Crystal record: ZrNbF6 (I4/mmm)

ZrNbF6 was modelled from ZrVF6 (Fm-3m) by replacing V by Nb.

VASP relaxed the cell in PBEsol, with PBE PAW potentials (F, Zr_sv, Nb_sv), a 520 eV cutoff, Gaussian smearing of 0.1 eV. A copy was also relaxed with the machine-learned potential MACE-MPA-0.

Computing times, on virtual CPUs of a shared server
Method | k-points | One run
PBEsol (VASP) | 5×5×4 | 4.4 min on 2 CPUs
MACE-MPA-0 | n/a | under 1 s on 1 CPU
One run is the wall time to compute the 16-atom cell from scratch, at fixed geometry with those k-points, plus any analysis of its bands, orbitals and charges, which differs between methods.

To within 0.02 Å, the relaxed crystal has the higher symmetry Fm-3m. In a test of crystals so near a higher symmetry, about one in twenty had stopped over 1 meV per atom short of its minimum.

Property | PBEsol | MACE-MPA-0
Formation energy (eV/atom) | −2.974 | n/a
Volume per atom (Å³) | 17.64 | 19.20
Bulk modulus (GPa) | n/a | 77

It has no band gap in PBEsol, and the states at the Fermi level are mainly Nb d.

At 0 K, MACE-MPA-0 finds a vibration that is very soft or unstable.

{"space_group": "I4/mmm (No. 139)", "abc_angstrom": [5.841, 5.841, 8.27], "angles": [90, 90, 90], "sites": [["F", "8h", 0.25, 0.25, 0], ["F", "4e", 0, 0, 0.2498], ["Nb", "2b", 0, 0, 0.5], ["Zr", "2a", 0, 0, 0]]}